CsKPdGe2 (P-6m2)

CsKPdGe2 was modelled from RbKPdC2 (P3m1) by replacing Rb by Cs, then replacing C by Ge.

Structure relaxed by HSE06 in our DFT code. Relaxed separately: r2SCAN (our DFT code), the machine-learned potential MACE-MPA-0 and MS2 (GPAW).

Computing times, on virtual CPUs of a shared AMD EPYC server
Method | k-points | One run
HSE06 (our DFT code) | 5×5×5 | 82 s on 2 CPUs
HSE06 (VASP) | 3×3×3 | not given
r2SCAN (our DFT code) | 5×5×5 | 43 s on 1 CPU
MS2 (GPAW) | 5×5×5 | not given
TM (VASP) | 5×5×5 | not given
DSH (our DFT code) | 3×3×3 | 62 s on 1 CPU
MACE-MPA-0 | n/a | under 1 s on 1 CPU
One run is the wall time to compute the 5-atom cell from scratch, at fixed geometry with those k-points, plus any analysis of its bands, orbitals and charges, which differs between methods. One run of DSH (our DFT code) leaves out the run for its permittivity. Semilocal runs correct the energies, forces and stresses of HSE06 (VASP) for a coarse k-mesh, and a single run's time leaves them out.

An atom moved by 1.2 Å as the cell relaxed, so its bonds may not be those that it was built with.

Hexagonal, P-6m2 (No. 187), with a = 6.023 Å, c = 6.927 Å
Ge 2i (2/3, 1/3, 0.342)
K 1d (1/3, 2/3, 1/2)
Cs 1a (0, 0, 0)
Pd 1e (2/3, 1/3, 0)

K has 6 Ge at 3.65 Å.

Property | HSE06 | r2SCAN | MACE-MPA-0 | MS2
Band gap (eV) | 0.86 | 0.54 | n/a | 0.43
Formation energy (eV/atom) | −0.146 | −0.128 | −0.002 | 0.009
Volume per atom (Å³) | 43.53 | 42.48 | 43.16 | 42.48
Harmonic-mean electron mass (m_e) | n/a | 0.323 | n/a | n/a
Highest TO phonon at Γ (cm⁻¹) | 394 | 389 | 311 | n/a

In HSE06 the gap is nearly direct. LDA in the program VASP disagrees on the volume per atom, giving 38.93 Å³. The hybrid DSH in our DFT code disagrees on the band gap, giving 1.12 eV.

At 0 K, HSE06 finds no imaginary vibration at the zone centre, though MACE-MPA-0 finds it unstable, with imaginary vibration at the zone centre (down to 28i cm⁻¹).